AgC4As3 (Ima2)

This crystal was modelled from AgC4N3 (Ima2) by replacing N by As.

How was it computed?
r2SCAN+D3(BJ): meta-GGA DFT (VASP), gave the structure
rev-vdW-DF2: plane-wave DFT (VASP), relaxed for itself

Computing times, on virtual CPUs of a shared Intel Xeon server
Method | k-points | One run
r2SCAN+D3(BJ) (VASP) | 6×6×6 | 3.5 min on 8 CPUs
rev-vdW-DF2 (VASP) | 6×6×6 | 2.6 min on 12 CPUs
r2SCAN+rVV10 (VASP) | 6×6×6 | 6.1 min on 4 CPUs
HSE06+D3(BJ) (VASP) | 3×3×3 | 11 min on 16 CPUs
One run is the wall time to compute the 16-atom cell from scratch, at fixed geometry with those k-points, plus any analysis of its bands, orbitals and charges, which differs between methods.

An atom moved by 1.1 Å as the cell relaxed, so its bonds may not be those that it was built with. The cell's proportions changed by 39% as it relaxed. The formation energy's elemental references include diamond-cubic C. Optical values are for the mean permittivity over polarisations, from direct transitions, broadened by 0.1 eV or more, and lack excitons, local fields and phonons. They have a k-mesh of their own (8×8×8), which can leave them a few per cent off. Free electrons have Gaussian fillings of 0.2 eV here, and an assumed damping of 0.1 eV. In tests on known metals, the reflectance of orange or red light was typically 5 points off, but up to 30 in coloured ones such as copper and gold. In tests on known crystals, the index and extinction at 193 nm were typically 0.1 off, and at times 0.6. The density of states is a broadened average over interpolated bands, and can be 20% or more from the value at the Fermi level itself.

Where are the atoms?
Orthorhombic, Ima2 (No. 46), with a = 7.228 Å, b = 9.570 Å, c = 7.983 Å
C 4b (1/4, 0.054, 0.482), 4b (1/4, 0.455, 0.149), 8c (0.061, 0.445, 0.221)
As 4b (1/4, 0.086, 0.260), 8c (0.029, 0.743, 0.253)
Ag 4b (3/4, 0.238, 0.004)

What does the calculation predict?
Property | r2SCAN+D3(BJ) | rev-vdW-DF2
Formation energy (eV/atom) | 0.785 | 0.800
Volume per atom (Å³) | 17.25 | 17.70
Reflectance at 589 nm (%) | 40.8 | 44.3
Refractive index at 589 nm | 3.04 | 3.04
Extinction coefficient at 193 nm | 1.55 | 1.65
Density of states within 0.4 eV of E_F (states/eV per atom) | 0.24 | 0.26

It has no band gap in r2SCAN+D3(BJ), and the states at the Fermi level are mainly C p and As p.

What is known of its stability?
In r2SCAN+D3(BJ) it is unstable against its elements.